Relaxed structures: WCoPt

Films of WCoPt were cut with (010) or (110) faces. Each has the bulk's composition, and bare surfaces. Indices refer to the conventional cell of the ordered crystal (Imm2). The in-plane lattice was held at the bulk's, and all atoms relaxed.

WCoPt (Imm2), relaxed in PBEsol:
{"group": "Imm2", "cell": {"a": 2.692, "b": 3.699, "c": 8.124}, "sites": [["Co", "2a", 0, 0, 0.6513], ["Pt", "2a", 0, 0, 0.3225], ["W", "2a", 0, 0, 0.9997]]}

The (010) surface of WCoPt (Imm2), 9.2 Å film, spin-polarized, relaxed in r2SCAN:
15
Lattice="8.1804 0 0 0 2.702 0 0 0 20.396" pbc="T T F"
Co 6.866 1.351 6.449
Pt 1.461 1.351 6.472
W 4.045 1.351 6.583
W 0.053 0 8.319
Co 2.874 0 8.334
Pt 5.566 0 8.328
Pt 1.467 1.351 10.198
W 4.099 1.351 10.198
Co 6.966 1.351 10.198
W 0.053 0 12.077
Co 2.874 0 12.062
Pt 5.566 0 12.068
W 4.045 1.351 13.813
Pt 1.461 1.351 13.924
Co 6.866 1.351 13.947

The (010) surface of WCoPt (Imm2), 9.2 Å film, spin-polarized, relaxed in PBEsol:
15
Lattice="8.1239 0 0 0 2.6923 0 0 0 20.396" pbc="T T F"
Pt 1.448 1.346 6.492
W 4.037 1.346 6.601
Co 6.85 1.346 6.575
W 0.029 0 8.323
Co 2.856 0 8.323
Pt 5.512 0 8.339
Pt 1.452 1.346 10.198
W 4.058 1.346 10.198
Co 6.913 1.346 10.198
W 0.029 0 12.073
Co 2.856 0 12.073
Pt 5.512 0 12.057
W 4.037 1.346 13.795
Co 6.85 1.346 13.821
Pt 1.448 1.346 13.904

The (110) surface of WCoPt (Imm2), 10.9 Å film, relaxed in r2SCAN:
15
Lattice="4.5838 0 0 -2.2919 4.0902 0 0 0 21.7086" pbc="T T F"
Pt 3.093 2.658 6.471
W 3.11 0.022 6.576
Co 0.738 1.233 6.613
Co 3.667 1.206 8.637
W -0.901 4.089 8.639
Pt 1.396 2.638 8.681
W 4.401 0.006 10.854
Co 2.109 1.214 10.854
Pt -0.183 2.629 10.854
Pt 2.822 2.638 13.028
Co 0.551 1.206 13.072
W 0.536 4.089 13.07
W 1.109 0.022 15.133
Co 3.48 1.233 15.095
Pt 1.125 2.658 15.238

The (110) surface of WCoPt (Imm2), 10.9 Å film, relaxed in PBEsol:
15
Lattice="4.5749 0 0 -2.2875 4.0619 0 0 0 21.7086" pbc="T T F"
Pt 3.066 2.637 6.489
W 3.084 0.011 6.581
Co 0.721 1.233 6.618
Co 3.658 1.206 8.641
W -0.906 4.056 8.648
Pt 1.386 2.621 8.686
Co 2.105 1.216 10.854
Pt -0.182 2.613 10.854
W 2.105 4.059 10.854
Pt 2.824 2.621 13.022
Co 0.552 1.206 13.068
W 0.542 4.056 13.06
W 1.127 0.011 15.127
Co 3.49 1.233 15.09
Pt 1.145 2.637 15.22
